Relaxed structures: W3Mo4

A uniaxial stress strained W3Mo4 along [001]. Positive strain is tensile. Indices refer to the conventional cell of the ordered crystal (Fmm2). On the cubic axes of the simpler crystal in which Mo and W aren't told apart, [001] is of the type <110>. The atoms and the rest of the lattice relaxed, so that the only stress is the imposed one.

W3Mo4 (Fmm2), relaxed in r2SCAN (VASP):
{"group": "Fmm2", "cell": {"a": 3.162, "b": 4.477, "c": 31.291}, "sites": [["Mo", "4a", 0, 0, 0.4285], ["Mo", "4a", 0, 0, 0.7145], ["Mo", "4a", 0, 0, 0.8574], ["Mo", "4a", 0, 0, 0.9996], ["W", "4a", 0, 0, 0.1429], ["W", "4a", 0, 0, 0.286], ["W", "4a", 0, 0, 0.5712]]}

W3Mo4 (Fmm2), relaxed in PBEsol (VASP):
{"group": "Fmm2", "cell": {"a": 3.143, "b": 4.446, "c": 31.101}, "sites": [["Mo", "4a", 0, 0, 0.4285], ["Mo", "4a", 0, 0, 0.7145], ["Mo", "4a", 0, 0, 0.8575], ["Mo", "4a", 0, 0, 0.9995], ["W", "4a", 0, 0, 0.1429], ["W", "4a", 0, 0, 0.286], ["W", "4a", 0, 0, 0.571]]}

W3Mo4 (Fmm2), -1.6% uniaxial strain along [001], relaxed in r2SCAN (VASP):
{"group": "Fmm2", "cell": {"a": 3.175, "b": 4.503, "c": 30.791}, "sites": [["Mo", "4a", 0, 0, 0.4285], ["Mo", "4a", 0, 0, 0.7145], ["Mo", "4a", 0, 0, 0.8574], ["Mo", "4a", 0, 0, 0.9995], ["W", "4a", 0, 0, 0.1429], ["W", "4a", 0, 0, 0.286], ["W", "4a", 0, 0, 0.5711]]}

W3Mo4 (Fmm2), -1.6% uniaxial strain along [001], relaxed in PBEsol (VASP):
{"group": "Fmm2", "cell": {"a": 3.156, "b": 4.473, "c": 30.603}, "sites": [["Mo", "4a", 0, 0, 0.4285], ["Mo", "4a", 0, 0, 0.7146], ["Mo", "4a", 0, 0, 0.8575], ["Mo", "4a", 0, 0, 0.9994], ["W", "4a", 0, 0, 0.1429], ["W", "4a", 0, 0, 0.2861], ["W", "4a", 0, 0, 0.571]]}

W3Mo4 (Fmm2), -0.8% uniaxial strain along [001], relaxed in r2SCAN (VASP):
{"group": "Fmm2", "cell": {"a": 3.168, "b": 4.49, "c": 31.041}, "sites": [["Mo", "4a", 0, 0, 0.4285], ["Mo", "4a", 0, 0, 0.7145], ["Mo", "4a", 0, 0, 0.8574], ["Mo", "4a", 0, 0, 0.9996], ["W", "4a", 0, 0, 0.1429], ["W", "4a", 0, 0, 0.286], ["W", "4a", 0, 0, 0.5711]]}

W3Mo4 (Fmm2), -0.8% uniaxial strain along [001], relaxed in PBEsol (VASP):
{"group": "Fmm2", "cell": {"a": 3.149, "b": 4.46, "c": 30.852}, "sites": [["Mo", "4a", 0, 0, 0.4285], ["Mo", "4a", 0, 0, 0.7146], ["Mo", "4a", 0, 0, 0.8575], ["Mo", "4a", 0, 0, 0.9994], ["W", "4a", 0, 0, 0.1429], ["W", "4a", 0, 0, 0.2861], ["W", "4a", 0, 0, 0.571]]}

W3Mo4 (Fmm2), +0.8% uniaxial strain along [001], relaxed in r2SCAN (VASP):
{"group": "Fmm2", "cell": {"a": 3.156, "b": 4.464, "c": 31.542}, "sites": [["Mo", "4a", 0, 0, 0.4286], ["Mo", "4a", 0, 0, 0.7144], ["Mo", "4a", 0, 0, 0.8573], ["Mo", "4a", 0, 0, 0.9997], ["W", "4a", 0, 0, 0.1429], ["W", "4a", 0, 0, 0.2859], ["W", "4a", 0, 0, 0.5712]]}

W3Mo4 (Fmm2), +0.8% uniaxial strain along [001], relaxed in PBEsol (VASP):
{"group": "Fmm2", "cell": {"a": 3.137, "b": 4.434, "c": 31.349}, "sites": [["Mo", "4a", 0, 0, 0.4285], ["Mo", "4a", 0, 0, 0.7145], ["Mo", "4a", 0, 0, 0.8574], ["Mo", "4a", 0, 0, 0.9995], ["W", "4a", 0, 0, 0.1429], ["W", "4a", 0, 0, 0.286], ["W", "4a", 0, 0, 0.5711]]}

W3Mo4 (Fmm2), +1.6% uniaxial strain along [001], relaxed in r2SCAN (VASP):
{"group": "Fmm2", "cell": {"a": 3.15, "b": 4.452, "c": 31.792}, "sites": [["Mo", "4a", 0, 0, 0.4286], ["Mo", "4a", 0, 0, 0.7144], ["Mo", "4a", 0, 0, 0.8573], ["Mo", "4a", 0, 0, 0.9997], ["W", "4a", 0, 0, 0.1429], ["W", "4a", 0, 0, 0.2859], ["W", "4a", 0, 0, 0.5713]]}

W3Mo4 (Fmm2), +1.6% uniaxial strain along [001], relaxed in PBEsol (VASP):
{"group": "Fmm2", "cell": {"a": 3.131, "b": 4.421, "c": 31.598}, "sites": [["Mo", "4a", 0, 0, 0.4285], ["Mo", "4a", 0, 0, 0.7145], ["Mo", "4a", 0, 0, 0.8574], ["Mo", "4a", 0, 0, 0.9996], ["W", "4a", 0, 0, 0.1429], ["W", "4a", 0, 0, 0.286], ["W", "4a", 0, 0, 0.5711]]}

W3Mo4 (Fmm2), +1.6% uniaxial strain along [001], other dimensions held, relaxed in r2SCAN (VASP):
{"group": "Fmm2", "cell": {"a": 3.162, "b": 4.477, "c": 31.792}, "sites": [["Mo", "4a", 0, 0, 0.4286], ["Mo", "4a", 0, 0, 0.7144], ["Mo", "4a", 0, 0, 0.8573], ["Mo", "4a", 0, 0, 0.9997], ["W", "4a", 0, 0, 0.1428], ["W", "4a", 0, 0, 0.2859], ["W", "4a", 0, 0, 0.5713]]}

W3Mo4 (Fmm2), +1.6% uniaxial strain along [001], other dimensions held, relaxed in PBEsol (VASP):
{"group": "Fmm2", "cell": {"a": 3.143, "b": 4.446, "c": 31.598}, "sites": [["Mo", "4a", 0, 0, 0.4285], ["Mo", "4a", 0, 0, 0.7145], ["Mo", "4a", 0, 0, 0.8574], ["Mo", "4a", 0, 0, 0.9996], ["W", "4a", 0, 0, 0.1429], ["W", "4a", 0, 0, 0.286], ["W", "4a", 0, 0, 0.5712]]}
